Relaxed structures: In6GaP3As4

In In6GaP3As4, one As atom in 16 (site 4 of 4) was replaced by Si or Te. All runs used one cell of 56 atoms, in which the atoms and the lattice relaxed.

In6GaP3As4 (R3m), relaxed in PBEsol:
{"group": "R3m", "cell": {"a": 4.199, "c": 72.019}, "sites": [["As", "3a", 0, 0, 0.0032], ["As", "3a", 0, 0, 0.2868], ["As", "3a", 0, 0, 0.4275], ["As", "3a", 0, 0, 0.5707], ["Ga", "3a", 0, 0, 0.6801], ["In", "3a", 0, 0, 0.1072], ["In", "3a", 0, 0, 0.2504], ["In", "3a", 0, 0, 0.391], ["In", "3a", 0, 0, 0.5342], ["In", "3a", 0, 0, 0.8207], ["In", "3a", 0, 0, 0.9666], ["P", "3a", 0, 0, 0.1425], ["P", "3a", 0, 0, 0.7129], ["P", "3a", 0, 0, 0.8561]]}

In6GaP3As4 (R3m), relaxed in r2SCANh:
{"group": "R3m", "cell": {"a": 4.201, "c": 72.172}, "sites": [["As", "3a", 0, 0, 0.4292], ["As", "3a", 0, 0, 0.5725], ["As", "3a", 0, 0, 0.7132], ["As", "3a", 0, 0, 0.9969], ["Ga", "3a", 0, 0, 0.3198], ["In", "3a", 0, 0, 0.0335], ["In", "3a", 0, 0, 0.1793], ["In", "3a", 0, 0, 0.4657], ["In", "3a", 0, 0, 0.609], ["In", "3a", 0, 0, 0.7496], ["In", "3a", 0, 0, 0.8928], ["P", "3a", 0, 0, 0.1439], ["P", "3a", 0, 0, 0.2871], ["P", "3a", 0, 0, 0.8575]]}

In6GaP3As4 (R3m), relaxed in HSE06:
{"group": "R3m", "cell": {"a": 4.213, "c": 72.346}, "sites": [["As", "3a", 0, 0, 0.0031], ["As", "3a", 0, 0, 0.2868], ["As", "3a", 0, 0, 0.4275], ["As", "3a", 0, 0, 0.5707], ["Ga", "3a", 0, 0, 0.6802], ["In", "3a", 0, 0, 0.1072], ["In", "3a", 0, 0, 0.2504], ["In", "3a", 0, 0, 0.3911], ["In", "3a", 0, 0, 0.5342], ["In", "3a", 0, 0, 0.8207], ["In", "3a", 0, 0, 0.9665], ["P", "3a", 0, 0, 0.1425], ["P", "3a", 0, 0, 0.713], ["P", "3a", 0, 0, 0.8561]]}

Si substituting for As (site 4 of 4) in In6GaP3As4 (R3m), 1 in 16, spin-polarized, relaxed in r2SCAN:
{"group": "R3m", "cell": {"a": 8.411, "c": 72.519}, "sites": [["As", "3a", 0, 0, 0.4293], ["As", "3a", 0, 0, 0.5727], ["As", "3a", 0, 0, 0.997], ["As", "9b", 0.0003, 0.5001, 0.5725], ["As", "9b", 0.0013, 0.5006, 0.9967], ["As", "9b", 0.0016, 0.5008, 0.4295], ["As", "9b", 0.1678, 0.3356, 0.0465], ["Ga", "3a", 0, 0, 0.3195], ["Ga", "9b", 0.1667, 0.3334, 0.6531], ["In", "3a", 0, 0, 0.0336], ["In", "3a", 0, 0, 0.1795], ["In", "3a", 0, 0, 0.4657], ["In", "3a", 0, 0, 0.609], ["In", "3a", 0, 0, 0.7487], ["In", "3a", 0, 0, 0.8927], ["In", "9b", 0.0003, 0.5001, 0.1793], ["In", "9b", 0.0003, 0.5001, 0.6088], ["In", "9b", 0.0014, 0.5007, 0.7496], ["In", "9b", 0.1668, 0.3336, 0.2262], ["In", "9b", 0.167, 0.3339, 0.7992], ["In", "9b", 0.1705, 0.341, 0.3665], ["P", "3a", 0, 0, 0.1442], ["P", "3a", 0, 0, 0.2869], ["P", "3a", 0, 0, 0.8575], ["P", "9b", 0.0002, 0.5001, 0.144], ["P", "9b", 0.1668, 0.3336, 0.191], ["P", "9b", 0.1668, 0.3337, 0.6205], ["Si", "3a", 0, 0, 0.7135]]}

Si substituting for As (site 4 of 4) in In6GaP3As4 (R3m), 1 in 16, spin-polarized, relaxed in PBEsol:
{"group": "R3m", "cell": {"a": 8.378, "c": 72.204}, "sites": [["As", "3a", 0, 0, 0.4293], ["As", "3a", 0, 0, 0.5726], ["As", "3a", 0, 0, 0.997], ["As", "9b", 0.0003, 0.5002, 0.5725], ["As", "9b", 0.0012, 0.5006, 0.9967], ["As", "9b", 0.0018, 0.5009, 0.4296], ["As", "9b", 0.168, 0.3361, 0.0465], ["Ga", "3a", 0, 0, 0.3195], ["Ga", "9b", 0.1667, 0.3334, 0.6531], ["In", "3a", 0, 0, 0.0336], ["In", "3a", 0, 0, 0.1795], ["In", "3a", 0, 0, 0.4658], ["In", "3a", 0, 0, 0.609], ["In", "3a", 0, 0, 0.7487], ["In", "3a", 0, 0, 0.8927], ["In", "9b", 0.0003, 0.5001, 0.1793], ["In", "9b", 0.0003, 0.5002, 0.6088], ["In", "9b", 0.0015, 0.5007, 0.7496], ["In", "9b", 0.1668, 0.3336, 0.2261], ["In", "9b", 0.167, 0.334, 0.7993], ["In", "9b", 0.1708, 0.3415, 0.3665], ["P", "3a", 0, 0, 0.1443], ["P", "3a", 0, 0, 0.2868], ["P", "3a", 0, 0, 0.8574], ["P", "9b", 0.0002, 0.5001, 0.144], ["P", "9b", 0.1668, 0.3336, 0.1909], ["P", "9b", 0.1669, 0.3337, 0.6204], ["Si", "3a", 0, 0, 0.7135]]}

Te substituting for As (site 4 of 4) in In6GaP3As4 (R3m), 1 in 16, relaxed in r2SCAN:
{"group": "R3m", "cell": {"a": 8.471, "c": 72.666}, "sites": [["As", "3a", 0, 0, 0.4298], ["As", "3a", 0, 0, 0.5725], ["As", "3a", 0, 0, 0.9961], ["As", "9b", 0.0003, 0.5001, 0.5723], ["As", "9b", 0.0007, 0.5003, 0.9958], ["As", "9b", 0.0037, 0.5018, 0.7132], ["As", "9b", 0.1703, 0.3406, 0.7633], ["Ga", "3a", 0, 0, 0.3188], ["Ga", "9b", 0.1675, 0.3349, 0.6526], ["In", "3a", 0, 0, 0.0323], ["In", "3a", 0, 0, 0.1801], ["In", "3a", 0, 0, 0.4664], ["In", "3a", 0, 0, 0.6089], ["In", "3a", 0, 0, 0.7538], ["In", "3a", 0, 0, 0.8928], ["In", "9b", 0.0001, 0.5, 0.1797], ["In", "9b", 0.0007, 0.5003, 0.6087], ["In", "9b", 0.0235, 0.5117, 0.0318], ["In", "9b", 0.1669, 0.3338, 0.2263], ["In", "9b", 0.1676, 0.3352, 0.7999], ["In", "9b", 0.1683, 0.3367, 0.0831], ["P", "3a", 0, 0, 0.1447], ["P", "3a", 0, 0, 0.2864], ["P", "3a", 0, 0, 0.8575], ["P", "9b", 0.1667, 0.3334, 0.4775], ["P", "9b", 0.1667, 0.3335, 0.6201], ["P", "9b", 0.167, 0.334, 0.191], ["Te", "3a", 0, 0, 0.7138]]}

Te substituting for As (site 4 of 4) in In6GaP3As4 (R3m), 1 in 16, relaxed in PBEsol:
{"group": "R3m", "cell": {"a": 8.437, "c": 72.337}, "sites": [["As", "3a", 0, 0, 0.4299], ["As", "3a", 0, 0, 0.5725], ["As", "3a", 0, 0, 0.996], ["As", "9b", 0.0003, 0.5001, 0.5723], ["As", "9b", 0.0006, 0.5003, 0.9957], ["As", "9b", 0.0041, 0.502, 0.7133], ["As", "9b", 0.1705, 0.341, 0.7634], ["Ga", "3a", 0, 0, 0.3189], ["Ga", "9b", 0.1674, 0.3348, 0.6527], ["In", "3a", 0, 0, 0.0323], ["In", "3a", 0, 0, 0.1801], ["In", "3a", 0, 0, 0.4666], ["In", "3a", 0, 0, 0.6088], ["In", "3a", 0, 0, 0.7538], ["In", "3a", 0, 0, 0.8927], ["In", "9b", 0, 0.5, 0.1797], ["In", "9b", 0.0007, 0.5003, 0.6087], ["In", "9b", 0.0231, 0.5116, 0.0318], ["In", "9b", 0.1669, 0.3338, 0.2262], ["In", "9b", 0.1676, 0.3352, 0.8], ["In", "9b", 0.1685, 0.3369, 0.0832], ["P", "3a", 0, 0, 0.1447], ["P", "3a", 0, 0, 0.2863], ["P", "3a", 0, 0, 0.8575], ["P", "9b", 0.1667, 0.3334, 0.62], ["P", "9b", 0.1668, 0.3336, 0.4775], ["P", "9b", 0.167, 0.334, 0.191], ["Te", "3a", 0, 0, 0.7139]]}

Te substituting for As (site 4 of 4) in In6GaP3As4 (R3m), 1 in 16, relaxed in HSE06:
{"group": "R3m", "cell": {"a": 8.461, "c": 72.822}, "sites": [["As", "3a", 0, 0, 0.0037], ["As", "3a", 0, 0, 0.4276], ["As", "3a", 0, 0, 0.5701], ["As", "9b", 0.0071, 0.5035, 0.57], ["As", "9b", 0.1668, 0.3335, 0.7611], ["As", "9b", 0.1669, 0.3339, 0.3374], ["As", "9b", 0.1686, 0.3371, 0.62], ["Ga", "3a", 0, 0, 0.6812], ["Ga", "9b", 0.0018, 0.5009, 0.6808], ["In", "3a", 0, 0, 0.1073], ["In", "3a", 0, 0, 0.2462], ["In", "3a", 0, 0, 0.3914], ["In", "3a", 0, 0, 0.5335], ["In", "3a", 0, 0, 0.8201], ["In", "3a", 0, 0, 0.9676], ["In", "9b", 0, 0.5, 0.8204], ["In", "9b", 0.0003, 0.5002, 0.1072], ["In", "9b", 0.0016, 0.5008, 0.5334], ["In", "9b", 0.0034, 0.5017, 0.2501], ["In", "9b", 0.167, 0.334, 0.7248], ["In", "9b", 0.1784, 0.3568, 0.3015], ["P", "3a", 0, 0, 0.1424], ["P", "3a", 0, 0, 0.7136], ["P", "3a", 0, 0, 0.8553], ["P", "9b", 0.0001, 0.5, 0.8557], ["P", "9b", 0.0001, 0.5, 0.7133], ["P", "9b", 0.0005, 0.5003, 0.1423], ["Te", "3a", 0, 0, 0.2861]]}
